Tetragonal HfNb5MoN7 from first principles

This crystal was modelled from HfNb5CrN7 (I4mm; itself made from NbN by substitution) by replacing Cr by Mo.

We optimised the atoms and lattice with plane-wave r2SCAN in VASP, keeping the symmetry. For comparison we relaxed it with PBEsol (VASP) and the machine-learned potential MACE-MPA-0.

Computing times, on virtual CPUs of a shared Intel Xeon server
Method | k-points | One run
r2SCAN (VASP) | 10×10×10 | 3.1 min on 16 CPUs
PBEsol (VASP) | 10×10×10 | 2.3 min on 12 CPUs
MACE-MPA-0 | n/a | under 1 s on 1 CPU
One run is the wall time to compute the 14-atom cell from scratch, at fixed geometry with those k-points, plus any analysis of its bands, orbitals and charges, which differs between methods.

A machine-learned potential finds that this structure, once disturbed, distorts and gains at least 5 meV per atom. The density of states is a broadened average over interpolated bands, and can be 20% or more from the value at the Fermi level itself.

data_HfNb5MoN7
_symmetry_space_group_name_H-M 'I4mm'
_symmetry_Int_Tables_number 107
_cell_length_a 3.09
_cell_length_b 3.09
_cell_length_c 31.707
_cell_angle_alpha 90
_cell_angle_beta 90
_cell_angle_gamma 90
loop_
_atom_site_label
_atom_site_fract_x
_atom_site_fract_y
_atom_site_fract_z
N1 0 0 0.0001
N2 0 0 0.5678
N3 0 0 0.148
N4 0 0 0.7088
N5 0 0 0.29
N6 0 0 0.8525
N7 0 0 0.4316
Mo1 0 0 0.6387
Nb1 0 0 0.0802
Nb2 0 0 0.2186
Nb3 0 0 0.7804
Nb4 0 0 0.3611
Nb5 0 0 0.9227
Hf1 0 0 0.4995

Formation energy (eV/atom): r2SCAN gives −1.198, PBEsol gives −1.223, MACE-MPA-0 gives −0.998
Volume per atom (Å³): r2SCAN gives 10.82, PBEsol gives 10.56, MACE-MPA-0 gives 11.10
Bulk modulus (GPa): MACE-MPA-0 gives 304
Density of states within 0.4 eV of E_F (states/eV per atom): r2SCAN gives 0.37, PBEsol gives 0.40

It has no band gap in r2SCAN, and the states at the Fermi level are mainly Nb d and Mo d.

At 0 K, MACE-MPA-0 finds no imaginary vibration at the zone centre.